Relaxed structures: Hf3Ti3GeSi2

In Hf3Ti3GeSi2, one Hf atom in 9 was replaced by Zr or Ta. All runs used one cell of 27 atoms, in which the atoms and the lattice relaxed.

Hf3Ti3GeSi2 (P31m), relaxed in r2SCAN:
{"group": "P31m", "cell": {"a": 7.023, "c": 3.642}, "sites": [["Ge", "1a", 0, 0, 0.9999], ["Hf", "3c", 0, 0.5921, 0], ["Si", "2b", "1/3", "2/3", 0.5001], ["Ti", "3c", 0, 0.2547, 0.5]]}

Hf3Ti3GeSi2 (P31m), relaxed in PBEsol:
{"group": "P31m", "cell": {"a": 6.982, "c": 3.609}, "sites": [["Ge", "1a", 0, 0, 0.9999], ["Hf", "3c", 0, 0.5926, 0], ["Si", "2b", "1/3", "2/3", 0.5001], ["Ti", "3c", 0, 0.2556, 0.5]]}

Hf3Ti3GeSi2 (P31m), relaxed in HSE06:
{"group": "P31m", "cell": {"a": 7.012, "c": 3.647}, "sites": [["Ge", "1a", 0, 0, 0.9999], ["Hf", "3c", 0, 0.5919, 0.9999], ["Si", "2b", "1/3", "2/3", 0.5002], ["Ti", "3c", 0, 0.2526, 0.5]]}

Zr substituting for Hf in Hf3Ti3GeSi2 (P31m), 1 in 9, relaxed in r2SCAN:
27
Lattice="7.0288 0.0029 3.6491 -3.5118 6.0826 3.649 -3.5169 -6.0856 3.6491" pbc="T T T"
Ti -0.893 -1.548 1.822
Ti 1.787 -0.001 1.822
Ti -0.895 1.549 1.831
Hf -2.081 -3.601 3.647
Hf 1.433 -2.482 3.641
Ge 0.001 -0.002 3.648
Hf 4.159 0.002 3.647
Hf -2.866 -0.005 3.651
Hf 1.437 2.479 3.651
Hf -2.079 3.601 3.656
Ti 2.616 -4.531 5.47
Si -0.007 -4.061 5.466
Si -3.508 -2.029 5.483
Si 3.52 -2.024 5.466
Ti -0.895 -1.549 5.472
Ti -5.241 0 5.477
Ti 1.789 0.001 5.472
Ti -0.894 1.549 5.471
Si -3.514 2.025 5.473
Si 3.511 2.024 5.483
Si 0.004 4.056 5.473
Ti 2.621 4.539 5.477
Ge 3.508 -6.076 7.298
Zr 1.435 -2.485 7.299
Hf -2.866 -0.001 7.298
Ge -0.003 0.005 7.298
Hf 1.434 2.482 7.298

Zr substituting for Hf in Hf3Ti3GeSi2 (P31m), 1 in 9, relaxed in PBEsol:
27
Lattice="6.9873 0.0028 3.6149 -3.4911 6.0468 3.6147 -3.4961 -6.0498 3.6149" pbc="T T T"
Ti -0.892 -1.545 1.805
Ti 1.784 0 1.805
Ti -0.893 1.546 1.813
Hf -2.071 -3.583 3.613
Hf 1.423 -2.465 3.607
Hf -2.846 -0.005 3.617
Ge 0.001 -0.002 3.614
Hf 4.138 0.002 3.613
Hf 1.427 2.462 3.617
Hf -2.069 3.583 3.622
Ti 2.597 -4.498 5.419
Si -0.006 -4.036 5.415
Si -3.489 -2.017 5.431
Si 3.498 -2.012 5.415
Ti -0.893 -1.545 5.421
Ti -5.203 0 5.425
Ti 1.785 0.001 5.421
Ti -0.892 1.545 5.419
Si -3.493 2.013 5.422
Si 3.491 2.013 5.431
Si 0.004 4.032 5.422
Ti 2.602 4.506 5.425
Ge 3.487 -6.04 7.229
Zr 1.425 -2.468 7.231
Hf -2.846 -0.001 7.23
Ge -0.002 0.004 7.23
Hf 1.424 2.464 7.23

Zr substituting for Hf in Hf3Ti3GeSi2 (P31m), 1 in 9, relaxed in HSE06:
27
Lattice="7.0163 0.0026 3.6518 -3.5059 6.0724 3.6519 -3.5104 -6.075 3.6518" pbc="T T T"
Ti -0.885 -1.534 1.823
Ti 1.771 0 1.823
Ti -0.886 1.535 1.831
Hf 1.431 -2.479 3.643
Hf -2.077 -3.594 3.65
Hf -2.862 -0.004 3.653
Ge 0.001 -0.001 3.651
Hf 4.151 0.002 3.65
Hf 1.435 2.477 3.653
Hf -2.075 3.594 3.659
Ti 2.619 -4.536 5.475
Si -0.005 -4.051 5.473
Si -3.505 -2.026 5.484
Si 3.511 -2.021 5.473
Ti -0.886 -1.534 5.477
Ti -5.246 -0.001 5.481
Ti 1.771 0.001 5.477
Ti -0.885 1.533 5.476
Si -3.508 2.022 5.478
Si 3.506 2.022 5.484
Si 0.003 4.049 5.478
Ti 2.623 4.543 5.481
Ge 3.503 -6.067 7.303
Zr 1.432 -2.481 7.304
Hf -2.863 -0.001 7.304
Ge -0.001 0.002 7.304
Hf 1.432 2.479 7.304

Ta substituting for Hf in Hf3Ti3GeSi2 (P31m), 1 in 9, relaxed in r2SCAN:
27
Lattice="6.9952 0.0005 3.632 -3.4971 6.0572 3.6319 -3.4981 -6.0578 3.632" pbc="T T T"
Ti -0.9 -1.547 1.821
Ti 1.79 0.006 1.821
Ti -0.899 1.556 1.783
Hf -2.061 -3.586 3.639
Hf 1.428 -2.473 3.632
Hf -2.858 0.003 3.625
Ge -0.005 0.009 3.622
Hf 4.136 -0.008 3.639
Hf 1.426 2.476 3.625
Hf -2.066 3.578 3.633
Ge -3.485 6.036 3.632
Si -3.514 -2.019 5.426
Ti -5.212 -0.011 5.436
Si -3.496 2.02 5.447
Si 3.506 2.033 5.426
Si -0.001 4.037 5.447
Ti 2.615 4.508 5.436
Ti 2.604 -4.51 5.473
Si 0.016 -4.02 5.472
Si 3.474 -2.024 5.472
Ti -0.885 -1.54 5.453
Ti 1.776 -0.004 5.453
Ti -0.887 1.537 5.453
Ta 1.427 -2.472 7.265
Hf -2.858 0 7.266
Ge 0.003 -0.005 7.271
Hf 1.429 2.475 7.266

Ta substituting for Hf in Hf3Ti3GeSi2 (P31m), 1 in 9, relaxed in PBEsol:
27
Lattice="6.9537 -0.0014 3.6002 -3.478 6.0241 3.6001 -3.4757 -6.0228 3.6002" pbc="T T T"
Ti -0.898 -1.543 1.805
Ti 1.785 0.006 1.805
Ti -0.896 1.551 1.769
Hf -2.05 -3.567 3.607
Hf 1.418 -2.457 3.602
Hf -2.839 0.004 3.593
Ge -0.006 0.01 3.59
Hf 4.115 -0.008 3.607
Hf 1.416 2.461 3.593
Hf -2.056 3.561 3.6
Ge -3.466 6.003 3.601
Ti 2.588 -4.483 5.424
Si 0.017 -3.998 5.424
Si -3.492 -2.007 5.379
Si 3.454 -2.014 5.424
Ti -0.882 -1.536 5.404
Ti -5.175 -0.008 5.39
Ti 1.772 -0.004 5.404
Ti -0.885 1.533 5.406
Si -3.476 2.009 5.4
Si 3.484 2.021 5.379
Si -0.002 4.015 5.4
Ti 2.595 4.478 5.39
Ta 1.418 -2.456 7.201
Hf -2.838 0.001 7.202
Ge 0.004 -0.007 7.206
Hf 1.418 2.458 7.202

Ta substituting for Hf in Hf3Ti3GeSi2 (P31m), 1 in 9, relaxed in HSE06:
27
Lattice="6.9817 0.0035 3.639 -3.4878 6.041 3.6388 -3.4939 -6.0446 3.639" pbc="T T T"
Ti -0.893 -1.533 1.824
Ti 1.774 0.007 1.824
Ti -0.891 1.544 1.786
Hf -2.057 -3.576 3.646
Hf 1.425 -2.468 3.637
Hf -2.852 0.001 3.632
Ge -0.005 0.009 3.629
Hf 4.126 -0.007 3.646
Hf 1.425 2.47 3.632
Hf -2.059 3.567 3.643
Ge -3.475 6.02 3.639
Si -3.51 -2.016 5.437
Ti -5.214 -0.014 5.447
Si 3.501 2.031 5.437
Ti 2.619 4.508 5.447
Ti 2.602 -4.507 5.483
Si 0.015 -4.009 5.483
Si 3.464 -2.017 5.483
Ti -0.878 -1.527 5.464
Ti 1.761 -0.003 5.464
Ti -0.878 1.521 5.464
Si -3.488 2.013 5.457
Si 0.001 4.028 5.457
Ta 1.423 -2.464 7.28
Hf -2.852 -0.002 7.28
Ge 0.004 -0.007 7.285
Hf 1.428 2.469 7.28
